Relaxed structures: Ba2Pd6GeAs

One point defect at a time was put into Ba2Pd6GeAs: As-on-Pd antisite; Ba vacancy; B interstitial. The perfect cell has 30 atoms. Its lattice was held, and the atoms relaxed.

Ba2Pd6GeAs (R-3m), relaxed in PBEsol:
{"group": "R-3m", "cell": {"a": 6.654, "c": 16.563}, "sites": [["As", "3b", 0, 0, 0.5], ["Ba", "6c", 0, 0, 0.2851], ["Ge", "3a", 0, 0, 0], ["Pd", "18h", 0.06, 0.53, 0.7812]]}

A neutral As-on-Pd antisite in Ba2Pd6GeAs (R-3m), 30-atom cell, relaxed in PBEsol:
30
Lattice="-3.3272 -5.7628 0 6.6543 0 0 0 0 16.5631" pbc="T T T"
Ba -0.027 -3.826 0.776
Pd 3.243 -4.148 1.872
Pd 1.284 -0.741 1.913
Pd 5.214 -0.735 1.872
As 3.243 -1.872 2.729
Pd -1.446 -3.007 3.52
Pd -0.069 -5.376 3.609
Pd 1.294 -3.015 3.609
Ba 3.26 -5.724 4.766
Ge -0.169 -3.745 5.443
Ba 3.364 -1.942 6.294
Pd -1.302 -4.691 7.43
As 1.268 -4.574 7.429
Pd 0.085 -2.29 7.43
As 0.171 -0.099 8.406
Pd 3.339 -3.566 9.104
Pd 4.758 -1.109 9.104
Pd 2.09 -1.206 9.186
Ba -0.028 -3.826 10.35
Ge 3.445 -1.989 11.039
Ba 0.03 -0.017 11.871
Pd 2 -2.725 12.93
Pd 3.36 -0.369 12.93
Pd 4.726 -2.729 12.982
As 0.037 -3.863 13.809
Pd 1.995 -4.993 14.648
Pd -1.929 -4.999 14.68
Pd 0.038 -1.593 14.68
Ba 3.324 -1.919 15.758
Ge 3.309 -5.753 16.561

A neutral As-on-Pd antisite in Ba2Pd6GeAs (R-3m), 30-atom cell, relaxed in r2SCAN:
30
Lattice="-3.3548 -5.8106 0 6.7095 0 0 0 0 16.7499" pbc="T T T"
Ba -0.055 -3.842 0.778
Pd 3.246 -4.163 1.87
Pd 1.27 -0.733 1.899
Pd 5.228 -0.729 1.87
As 3.237 -1.869 2.752
Pd -0.113 -5.396 3.615
Pd -1.506 -3.004 3.578
Pd 1.262 -3.015 3.615
Ba 3.267 -5.76 4.791
Ge -0.187 -3.766 5.463
Ba 3.403 -1.965 6.415
As 1.198 -4.565 7.331
Pd -1.348 -4.761 7.458
Pd 0.094 -2.263 7.458
As 0.187 -0.108 8.577
Pd 3.523 -3.622 9.33
Pd 2.155 -1.244 9.305
Pd 4.898 -1.24 9.33
Ba 0.09 -3.926 10.397
Ge 3.465 -2 11.206
Ba 0.077 -0.044 12.038
Pd 2.017 -2.753 13.089
Pd 4.764 -2.751 13.138
Pd 3.392 -0.37 13.089
As 0.03 -3.891 13.957
Pd 2.001 -5.029 14.83
Pd -1.95 -5.032 14.877
Pd 0.028 -1.606 14.877
Ba 3.337 -1.926 15.941
Ge 3.312 -5.786 16.747

A neutral Ba vacancy in Ba2Pd6GeAs (R-3m), 30-atom cell, relaxed in PBEsol:
29
Lattice="-3.3272 -5.7628 0 6.6543 0 0 0 0 16.5631" pbc="T T T"
Ge 3.311 -5.758 0.168
Ba -0.016 -3.837 0.763
Pd 3.741 -4.247 2.096
Pd 1.077 -1.123 2.096
Pd 5.115 -0.377 2.096
As 3.311 -1.916 2.767
Pd -0.477 -5.355 3.555
Pd 1.529 -3.477 3.555
Pd -1.1 -2.678 3.555
Ge -0.016 -3.837 5.438
Ba 3.311 -1.916 6.16
Pd -1.363 -4.637 7.363
Pd 1.35 -4.603 7.363
Pd -0.036 -2.271 7.363
As 3.311 -5.758 8.212
Pd 3.326 -3.494 9.113
Pd 1.937 -1.14 9.113
Pd 4.67 -1.113 9.113
Ba -0.016 -3.837 10.172
Ge 3.311 -1.916 11.033
Ba 3.311 -5.758 11.875
Pd 1.954 -2.709 12.968
Pd 4.677 -2.694 12.968
Pd 3.302 -0.344 12.968
As -0.016 -3.837 13.815
Pd -1.986 -4.962 14.762
Pd 1.943 -4.98 14.762
Pd -0.006 -1.568 14.762
Ba 3.311 -1.916 15.841

A neutral B interstitial in Ba2Pd6GeAs (R-3m), 30-atom cell, relaxed in PBEsol:
31
Lattice="-3.3272 -5.7628 0 6.6543 0 0 0 0 16.5631" pbc="T T T"
B -2.076 -5.039 0.358
Ba 0.315 -3.66 0.833
Pd 3.431 -4.153 1.809
Pd 1.446 -0.715 1.808
Pd 5.29 -0.787 2.086
As 3.302 -1.935 2.784
Pd -0.024 -5.417 3.654
Pd -1.376 -3.074 3.654
Pd 1.377 -3.047 3.682
Ba -3.291 -5.742 4.758
Ge -0.03 -3.859 5.539
Ba 3.327 -1.922 6.313
Pd -1.398 -4.649 7.425
Pd 1.327 -4.647 7.426
Pd -0.034 -2.29 7.426
As 6.614 -0.023 8.264
Pd 3.29 -3.516 9.113
Pd 1.927 -1.156 9.113
Pd 4.654 -1.155 9.139
Ba -0.054 -3.873 10.241
Ge 3.263 -1.958 11.009
Ba 6.588 -0.038 11.774
Pd 1.839 -2.78 12.833
Pd 4.568 -2.813 12.898
Pd 3.174 -0.4 12.898
As -0.127 -3.915 13.794
Pd 1.892 -4.994 14.503
Pd -0.05 -1.628 14.503
Pd -1.996 -4.994 14.915
Ba 3.283 -1.947 15.697
Ge 6.109 -0.315 16.479

A neutral B interstitial in Ba2Pd6GeAs (R-3m), 30-atom cell, relaxed in r2SCAN:
31
Lattice="-3.3548 -5.8106 0 6.7095 0 0 0 0 16.7499" pbc="T T T"
B -2.11 -5.089 0.354
Ba 0.318 -3.691 0.858
Pd 3.468 -4.181 1.814
Pd 1.468 -0.715 1.813
Pd 5.311 -0.808 2.079
As 3.318 -1.958 2.836
Pd -0.026 -5.468 3.713
Pd -1.394 -3.1 3.713
Pd 1.384 -3.075 3.756
Ba -3.333 -5.798 4.794
Ge -0.042 -3.898 5.604
Ba 3.349 -1.941 6.399
Pd -1.419 -4.693 7.494
Pd 1.336 -4.69 7.491
Pd -0.038 -2.309 7.491
As 6.662 -0.028 8.359
Pd 3.311 -3.552 9.233
Pd 1.934 -1.167 9.232
Pd 4.689 -1.167 9.26
Ba -0.056 -3.906 10.34
Ge 3.284 -1.978 11.131
Ba 6.649 -0.035 11.926
Pd 1.867 -2.799 12.972
Pd 4.625 -2.819 13.016
Pd 3.22 -0.395 13.015
As -0.12 -3.943 13.922
Pd 1.907 -5.023 14.689
Pd -0.035 -1.648 14.689
Pd -1.989 -5.019 15.098
Ba 3.323 -1.955 15.868
Ge 6.173 -0.311 16.664
